Crystal record: Pt3Zn5 (Pmm2)

The starting structure is that of Ag3Sn (Pmmn), with Sn replaced by Zn and Ag replaced by equal parts of Pt and Zn in one ordered arrangement.

How was it computed?
PBE: plane-wave DFT (VASP), gave the structure
MACE-MPA-0: machine-learned potential, relaxed for itself

Computing times, on virtual CPUs of a shared server
Method | k-points | One run
PBE (VASP) | 9×7×9 | 3.7 min on 1 CPU
MACE-MPA-0 | n/a | under 1 s on 1 CPU
One run is the wall time to compute the 8-atom cell from scratch, at fixed geometry with those k-points, plus any analysis of its bands, orbitals and charges, which differs between methods.

The density of states is a broadened average over interpolated bands, and can be 20% or more from the value at the Fermi level itself. The k-mesh alone can make changes of about 3% in the density of states, so its trend here is hardly resolved.

Where are the atoms?
data_Pt3Zn5
_symmetry_space_group_name_H-M 'Pmm2'
_symmetry_Int_Tables_number 25
_cell_length_a 4.542
_cell_length_b 5.636
_cell_length_c 4.634
_cell_angle_alpha 90
_cell_angle_beta 90
_cell_angle_gamma 90
loop_
_atom_site_label
_atom_site_fract_x
_atom_site_fract_y
_atom_site_fract_z
Zn1 0 0.5 0.3423
Zn2 0.5 0.2454 0.1521
Zn3 0 0 0.3463
Zn4 0.5 0.5 0.6708
Pt1 0.5 0 0.6325
Pt2 0 0.2524 0.852

What does the calculation predict?
Formation energy (eV/atom): PBE gives −0.371, MACE-MPA-0 gives −0.387
Volume per atom (Å³): PBE gives 14.83, MACE-MPA-0 gives 14.74
Bulk modulus (GPa): MACE-MPA-0 gives 133
Density of states at E_F (states/eV per atom): PBE gives 0.33

It has no band gap in PBE.

What is known of its stability?
At 0 K, MACE-MPA-0 finds no imaginary vibration in a supercell of 64 atoms.